Relaxed structures: HgZnTe2

The amount of Bi in HgZnTe2 was varied, by putting it in place of one Te atom in cells of 32, 16 and 8 atoms. In each cell the atoms and the lattice relaxed.

Bi substituting for Te in HgZnTe2 (P-4m2), 6.25% Bi, relaxed in PBEsol (VASP):
{"group": "Fmm2", "cell": {"a": 17.652, "b": 17.697, "c": 12.763}, "sites": [["Bi", "4a", 0, 0, 0.4713], ["Hg", "8d", 0.1126, 0, 0.6227], ["Hg", "8d", 0.126, 0, 0.1259], ["Hg", "16e", 0.127, 0.2465, 0.6256], ["Te", "4a", 0, 0, 0.9913], ["Te", "8b", 0.25, 0.25, 0.4878], ["Te", "8c", 0, 0.2489, 0.9928], ["Te", "8d", 0.2474, 0, 0.4936], ["Te", "16e", 0.125, 0.1234, 0.763], ["Te", "16e", 0.1265, 0.1267, 0.2588], ["Zn", "8c", 0, 0.1251, 0.8771], ["Zn", "8c", 0, 0.1323, 0.3695], ["Zn", "16e", 0.2499, 0.1231, 0.8772]]}

Bi substituting for Te in HgZnTe2 (P-4m2), 12.5% Bi, relaxed in PBEsol (VASP):
16
Lattice="0 8.7426 0 -8.9022 0 0 4.4511 4.3713 6.4228" pbc="T T T"
Hg 0 4.331 0.077
Hg 0 8.783 0.077
Te -6.637 4.393 1.739
Te -2.265 4.393 1.739
Te -6.637 8.721 1.739
Te -2.265 8.721 1.739
Zn -6.534 2.186 3.177
Zn -2.368 2.186 3.177
Zn -2.185 6.557 3.267
Zn 2.185 6.557 3.267
Bi 0 10.928 4.417
Te -4.451 6.557 4.692
Te 0 6.557 4.765
Te -4.451 10.928 4.757
Hg 0 8.941 6.377
Hg 0 12.915 6.377

Bi substituting for Te in HgZnTe2 (P-4m2), 25% Bi, relaxed in PBEsol (VASP):
8
Lattice="-4.5048 4.2487 0 -4.5048 -4.2487 0 4.5048 0 6.5719" pbc="T T T"
Hg -4.505 0.122 0.052
Hg -4.505 4.127 0.052
Te -6.757 0 1.763
Te -2.252 0 1.763
Zn -2.16 -2.124 3.313
Zn -2.345 2.124 3.313
Bi 0 2.124 4.633
Te 0 -2.124 4.826
